Magnetic moments of Cs4Rb2Co2O5 (C2/m)

The starting structure is that of Cs4Rb2Fe2O5 (C2/m), with Fe replaced by Co.

Method
VASP relaxed the atoms and the lattice in PBE+U, with PBE PAW potentials (O, Co, Rb_sv, Cs_sv), a 520 eV cutoff, Gaussian smearing of 0.05 eV, U = 3.32 eV on Co d and 4×4×3 k-points along the computed cell's own vectors. r2SCAN was run once at that geometry, with no U, from the same starting spins. The spins are collinear and spin–orbit coupling is left out, so no moment has an orbital part. An atom's moment is the part within a sphere round it, so the atoms' moments needn't add up to the cell's. In a test, such moments on V to Ni lay typically 0.2 to 0.4 μB from measured ordered moments. In a test, a search of spin orders like the one below ended with antiparallel spins for three in four known antiferromagnets, and with parallel ones for seven in eight ferromagnets.

Computing times, on virtual CPUs of a shared Intel Xeon server
Method | k-points | Work | Runs | Total CPU time
PBE+U (VASP) | 4×4×3 | 1 cell of 13 atoms, relaxed | 8 | 4.5 h
r2SCAN (VASP) | 4×4×3 | 1 cell of 13 atoms, fixed geometry | 1 | 45 min
A total includes any relaxation, mostly from another method's geometry, and further runs for band edges, spin states, other properties or references, whose cells and meshes can differ.

The PBE+U formation energy is against the pure elements, each relaxed by the same method but with no U on Co. It includes the fitted corrections of Wang et al. (2021) that the Materials Project uses: −0.687 eV for each O and −1.638 eV for each Co. In a test on known compounds, such values lay typically 0.05 eV per atom from measured enthalpies, and over 0.18 in one case of ten. It doesn't show whether the crystal is stable against other compounds.

Structure
The crystal is monoclinic (C2/m). Its 13-atom cell in fractional coordinates:
a, b, c = 7.188, 7.188, 7.23 Å; α, β, γ = 92.43°, 92.43°, 118.94°
O 0 0 0
O 0.5858 0.8501 0.716
O 0.4142 0.1499 0.284
O 0.1499 0.4142 0.284
O 0.8501 0.5858 0.716
Co 0.8036 0.8036 0.7986
Co 0.1964 0.1964 0.2014
Rb 0.7797 0.2203 0.5
Rb 0.2203 0.7797 0.5
Cs 0.341 0.341 0.6944
Cs 0.659 0.659 0.3056
Cs 0.764 0.236 0
Cs 0.236 0.764 0

Spin moments in μB, in the same order of atoms:
PBE+U: 0.00 0.14 −0.14 −0.14 0.14 2.52 −2.52 0.00 0.00 0.00 0.00 0.00 0.00
r2SCAN: 0.00 0.19 −0.19 −0.19 0.19 2.45 −2.45 0.00 0.00 0.00 0.00 0.00 0.00

Results
Property | Method and value
Net spin moment of the 13-atom cell | PBE+U gives 0.00 μB, r2SCAN gives 0.00 μB
Formation energy | PBE+U gives −1.368 eV/atom
Volume | PBE+U gives 25.06 Å³ per atom

In PBE+U the state given has antiparallel spins that cancel, and a gap at the computed k-points. Its spins started with sizes of 4 μB on Co. The crystal was first relaxed from a start with parallel spins, and two other patterns of signs were then tried at that geometry. The lower lay 46 meV per atom of Co below the first state, so it was relaxed in its turn and is the one given. The first had parallel spins, with a net moment of 6.00 μB for this cell. An order that wasn't tried may lie lower. The relaxation kept the symmetry of the atoms and their starting spins. Any distortions of under 0.02 Å were then averaged out.